Relaxed structures: Ta4Pt5

In Ta4Pt5, a fraction x of the Ta atoms was replaced by Nb. Every composition used one cell of 9 atoms with 4 of these sites, and the atoms and the lattice relaxed.

Ta3NbPt5 (Imm2), relaxed in PBEsol (VASP):
{"group": "Imm2", "cell": {"a": 3.842, "b": 8.671, "c": 8.649}, "sites": [["Nb", "2a", 0, 0, 0.6721], ["Pt", "2a", 0, 0, 0.9983], ["Pt", "4d", 0, 0.3284, 0.3315], ["Pt", "4d", 0, 0.3333, 0.6696], ["Ta", "2a", 0, 0, 0.3245], ["Ta", "4d", 0, 0.3246, 0.0014]]}

Ta2Nb2Pt5 (Immm), relaxed in PBEsol (VASP):
{"group": "Immm", "cell": {"a": 3.837, "b": 8.634, "c": 8.69}, "sites": [["Nb", "4g", 0, 0.3272, 0], ["Pt", "2a", 0, 0, 0], ["Pt", "8l", 0, 0.3307, 0.3309], ["Ta", "4i", 0, 0, 0.3231]]}

TaNb3Pt5 (Imm2), relaxed in PBEsol (VASP):
{"group": "Imm2", "cell": {"a": 3.827, "b": 8.655, "c": 8.684}, "sites": [["Nb", "2a", 0, 0, 0.6742], ["Nb", "4d", 0, 0.3263, 0.0016], ["Pt", "2a", 0, 0, 0.9981], ["Pt", "4d", 0, 0.3284, 0.3317], ["Pt", "4d", 0, 0.3339, 0.6692], ["Ta", "2a", 0, 0, 0.3225]]}

Nb4Pt5 (I4/mmm), relaxed in PBEsol (VASP):
{"group": "I4/mmm", "cell": {"a": 8.676, "c": 3.817}, "sites": [["Nb", "8i", 0, 0.3251, 0], ["Pt", "2a", 0, 0, 0], ["Pt", "8h", 0.1687, 0.1687, 0.5]]}
